Relaxed structures: Sc2NiGa

In Sc2NiGa, every Sc atom was replaced by Y, Zr or Lu. Each began in the structure of Sc2NiGa, and the atoms and the lattice relaxed within its symmetry.

Sc2NiGa (P4/mmm), relaxed in PBEsol (VASP):
{"group": "P4/mmm", "cell": {"a": 3.202, "c": 6.534}, "sites": [["Ga", "1d", 0.5, 0.5, 0.5], ["Ni", "1c", 0.5, 0.5, 0], ["Sc", "2g", 0, 0, 0.2309]]}

Sc2NiGa (P4/mmm), relaxed in SG4 (VASP):
{"group": "P4/mmm", "cell": {"a": 3.212, "c": 6.527}, "sites": [["Ga", "1d", 0.5, 0.5, 0.5], ["Ni", "1c", 0.5, 0.5, 0], ["Sc", "2g", 0, 0, 0.2316]]}

Y2NiGa (P4/mmm), relaxed in r2SCAN (VASP):
{"group": "P4/mmm", "cell": {"a": 3.445, "c": 7.085}, "sites": [["Ga", "1d", 0.5, 0.5, 0.5], ["Ni", "1c", 0.5, 0.5, 0], ["Y", "2g", 0, 0, 0.2322]]}

Y2NiGa (P4/mmm), relaxed in SG4 (VASP):
{"group": "P4/mmm", "cell": {"a": 3.41, "c": 7.014}, "sites": [["Ga", "1d", 0.5, 0.5, 0.5], ["Ni", "1c", 0.5, 0.5, 0], ["Y", "2g", 0, 0, 0.2323]]}

Zr2NiGa (P4/mmm), unstable to distortion according to a learned potential, relaxed in PBEsol (VASP):
{"group": "P4/mmm", "cell": {"a": 3.022, "c": 7.416}, "sites": [["Ga", "1d", 0.5, 0.5, 0.5], ["Ni", "1c", 0.5, 0.5, 0], ["Zr", "2g", 0, 0, 0.2324]]}

Zr2NiGa (P4/mmm), unstable to distortion according to a learned potential, relaxed in SG4 (VASP):
{"group": "P4/mmm", "cell": {"a": 3.026, "c": 7.414}, "sites": [["Ga", "1d", 0.5, 0.5, 0.5], ["Ni", "1c", 0.5, 0.5, 0], ["Zr", "2g", 0, 0, 0.2326]]}

Lu2NiGa (P4/mmm), relaxed in PBEsol (VASP):
{"group": "P4/mmm", "cell": {"a": 3.303, "c": 6.919}, "sites": [["Ga", "1d", 0.5, 0.5, 0.5], ["Lu", "2g", 0, 0, 0.2294], ["Ni", "1c", 0.5, 0.5, 0]]}

Lu2NiGa (P4/mmm), relaxed in SG4 (VASP):
{"group": "P4/mmm", "cell": {"a": 3.324, "c": 6.876}, "sites": [["Ga", "1d", 0.5, 0.5, 0.5], ["Lu", "2g", 0, 0, 0.231], ["Ni", "1c", 0.5, 0.5, 0]]}

Y2NiGa (P4/mmm), held on the lattice of Sc2NiGa, relaxed in r2SCAN (VASP):
{"group": "P4/mmm", "cell": {"a": 3.238, "c": 6.562}, "sites": [["Ga", "1d", 0.5, 0.5, 0.5], ["Ni", "1c", 0.5, 0.5, 0], ["Y", "2g", 0, 0, 0.2346]]}

Y2NiGa (P4/mmm), held on the lattice of Sc2NiGa, relaxed in PBEsol (VASP):
{"group": "P4/mmm", "cell": {"a": 3.202, "c": 6.534}, "sites": [["Ga", "1d", 0.5, 0.5, 0.5], ["Ni", "1c", 0.5, 0.5, 0], ["Y", "2g", 0, 0, 0.2342]]}

Y2NiGa (P4/mmm), held on the lattice of Sc2NiGa, relaxed in SG4 (VASP):
{"group": "P4/mmm", "cell": {"a": 3.212, "c": 6.527}, "sites": [["Ga", "1d", 0.5, 0.5, 0.5], ["Ni", "1c", 0.5, 0.5, 0], ["Y", "2g", 0, 0, 0.2346]]}
